Tetragonal Hf3ScSb2 from first principles

This crystal was built from Sc2As (P4/nmm) by replacing 75% of the Sc by Hf in an ordered pattern, then replacing As by Sb.

Structure relaxed by r2SCAN in the program VASP. Also run on that structure: the hybrid HSE06 (VASP). Relaxed separately: PBEsol (VASP) and the machine-learned potential PET-OMat-S.

Computing times, on virtual CPUs of a shared Intel Xeon server
Method | k-points | One run
r2SCAN (VASP) | 9×9×5 | not given
r2SCAN (GPAW) | 9×9×5 | 3.7 min on 4 CPUs
PBEsol (VASP) | 9×9×5 | not given
rSCAN (VASP) | 9×9×5 | not given
HSE06 (VASP) | 8×8×4 | not given
PET-OMat-S | n/a | under 1 s on 1 CPU
One run is the wall time to compute the 6-atom cell from scratch, at fixed geometry with those k-points, plus any analysis of its bands, orbitals and charges, which differs between methods. HSE06 (VASP) takes its exact exchange from every second k-point along each axis.

HSE06 tends to make a metal's bands too wide and its moments too large, so a GGA is often nearer to measurement. The density of states is a broadened average over interpolated bands, and can be 20% or more from the value at the Fermi level itself.

The crystal is tetragonal (P-4m2). Its primitive cell in POSCAR format:
Hf3ScSb2
1.0
0 -4.0535 0
4.0535 0 0
0 0 7.9662
Hf Sc Sb
3 1 2
Direct
0 0 0
0 0.5 0.3646
0.5 0 0.6354
0.5 0.5 0
0 0.5 0.7294
0.5 0 0.2706

At 0 K, PET-OMat-S finds almost no stiffness against one strain.

Formation energy (eV/atom): r2SCAN gives −0.478, PBEsol gives −0.481, PET-OMat-S gives −0.419
Volume per atom (Å³): r2SCAN gives 21.82, PBEsol gives 21.27, PET-OMat-S gives 22.43
Density of states at E_F (states/eV per atom): r2SCAN gives 0.81, HSE06 gives 0.60, PBEsol gives 0.77

It has no band gap in r2SCAN, and the states at the Fermi level are mainly Hf d and Sc d. It has none in HSE06 either. GAM in the program VASP disagrees on the formation energy, giving −0.239 eV/atom.